Relaxed structures: MoN2

Hydrostatic pressure was applied to MoN2. The atoms and the lattice relaxed at each pressure.

MoN2 (P-6m2), relaxed in r2SCAN (VASP):
{"group": "P-6m2", "cell": {"a": 2.909, "c": 3.881}, "sites": [["Mo", "1a", 0, 0, 0], ["N", "2h", "1/3", "2/3", 0.3203]]}

MoN2 (P-6m2), at 2.5 GPa, relaxed in r2SCAN (VASP):
{"group": "P-6m2", "cell": {"a": 2.901, "c": 3.876}, "sites": [["Mo", "1a", 0, 0, 0], ["N", "2h", "1/3", "2/3", 0.3205]]}

MoN2 (P-6m2), at 2.5 GPa, relaxed in PBEsol (GPAW):
{"group": "P-6m2", "cell": {"a": 2.874, "c": 3.865}, "sites": [["Mo", "1a", 0, 0, 0], ["N", "2h", "1/3", "2/3", 0.3211]]}

MoN2 (P-6m2), at 5 GPa, relaxed in r2SCAN (VASP):
{"group": "P-6m2", "cell": {"a": 2.892, "c": 3.871}, "sites": [["Mo", "1a", 0, 0, 0], ["N", "2h", "1/3", "2/3", 0.3206]]}

MoN2 (P-6m2), at 5 GPa, relaxed in PBEsol (GPAW):
{"group": "P-6m2", "cell": {"a": 2.866, "c": 3.86}, "sites": [["Mo", "1a", 0, 0, 0], ["N", "2h", "1/3", "2/3", 0.3212]]}

MoN2 (P-6m2), at 10 GPa, relaxed in r2SCAN (VASP):
{"group": "P-6m2", "cell": {"a": 2.876, "c": 3.862}, "sites": [["Mo", "1a", 0, 0, 0], ["N", "2h", "1/3", "2/3", 0.3209]]}

MoN2 (P-6m2), at 10 GPa, relaxed in PBEsol (GPAW):
{"group": "P-6m2", "cell": {"a": 2.85, "c": 3.851}, "sites": [["Mo", "1a", 0, 0, 0], ["N", "2h", "1/3", "2/3", 0.3215]]}
